Crystal record: Ca4GdAu2 (P-1)

The starting structure is that of Ca5Au2 (P-1), with the Ca on one of its sites replaced by Gd.

VASP relaxed the atoms and the lattice in PBE+U, with PBE PAW potentials (Ca_pv, Gd, Au), a 520 eV cutoff, Gaussian smearing of 0.1 eV, U = 6 eV on Gd f and 4×3×2 k-points along the computed cell's own vectors. The spins are collinear and spin–orbit coupling is left out, so no moment has an orbital part. An atom's moment is the part within a sphere round it, so the atoms' moments needn't add up to the cell's. In a test, a search of spin orders like the one below ended with antiparallel spins for three in four known antiferromagnets, and with parallel ones for seven in eight ferromagnets.

Computing times, on virtual CPUs of a shared Intel Xeon server
Method | k-points | Work | Runs | Total CPU time
PBE+U (VASP) | 4×3×2 | 1 cell of 28 atoms, relaxed | 13 | 52 h
A total includes any relaxation, mostly from another method's geometry, and further runs for band edges, spin states, other properties or references, whose cells and meshes can differ.

The PBE+U formation energy is against the pure elements, each relaxed by the same method, and has no fitted corrections. In a test on known compounds, such values lay typically 0.05 eV per atom from measured enthalpies, and over 0.18 in one case of ten. It doesn't show whether the crystal is stable against other compounds.

The crystal is triclinic (P-1). Its 28-atom cell in JSON:
{"lattice_angstrom": [[-6.8327, 0.0954, 0.1129], [-3.2502, -1.0667, -8.3408], [0.1923, -15.3929, -0.0136]], "species": ["Ca", "Ca", "Ca", "Ca", "Ca", "Ca", "Ca", "Ca", "Ca", "Ca", "Ca", "Ca", "Ca", "Ca", "Ca", "Ca", "Gd", "Gd", "Gd", "Gd", "Au", "Au", "Au", "Au", "Au", "Au", "Au", "Au"], "fractional": [[0.6455, 0.5636, 0.9099], [0.197, 0.4375, 0.8456], [0.3545, 0.4364, 0.5901], [0.803, 0.5625, 0.6544], [0.5817, 0.0012, 0.623], [0.4183, 0.9988, 0.877], [0.192, 0.8234, 0.7074], [0.808, 0.1766, 0.7926], [0.6455, 0.5636, 0.4099], [0.197, 0.4375, 0.3456], [0.3545, 0.4364, 0.0901], [0.803, 0.5625, 0.1544], [0.5817, 0.0012, 0.123], [0.4183, 0.9988, 0.377], [0.192, 0.8234, 0.2074], [0.808, 0.1766, 0.2926], [0.016, 0.1801, 0.5349], [0.984, 0.8199, 0.9651], [0.016, 0.1801, 0.0349], [0.984, 0.8199, 0.4651], [0.8182, 0.7847, 0.7929], [0.5954, 0.2255, 0.9602], [0.1818, 0.2153, 0.7071], [0.4046, 0.7745, 0.5398], [0.8182, 0.7847, 0.2929], [0.5954, 0.2255, 0.4602], [0.1818, 0.2153, 0.2071], [0.4046, 0.7745, 0.0398]]}

Spin moments in μB, in the same order of atoms:
PBE+U: −0.04 −0.03 0.04 0.03 0.04 −0.04 0.02 −0.02 0.04 0.03 −0.04 −0.03 −0.04 0.04 −0.02 0.02 7.12 −7.12 −7.12 7.12 −0.01 −0.03 0.01 0.03 0.01 0.03 −0.01 −0.03

Net spin moment of the 28-atom cell: PBE+U gives 0.00 μB
Formation energy: PBE+U gives −0.515 eV/atom
Volume: PBE+U gives 31.52 Å³ per atom

In PBE+U the state given has antiparallel spins that cancel, and no gap or one of under 0.1 eV. Its spins started with sizes of 7 μB on Gd. The cell was doubled to hold this order. The crystal was first relaxed from a start with parallel spins, and two other patterns of signs were then tried at that geometry. The lower lay 7 meV per atom of Gd below the first state, so it was relaxed in its turn and is the one given. The first had parallel spins, with a net moment of 33.14 μB for this cell. So small a difference leaves the true order open. The relaxation kept the symmetry of the atoms and their starting spins. Any distortions of under 0.02 Å were then averaged out.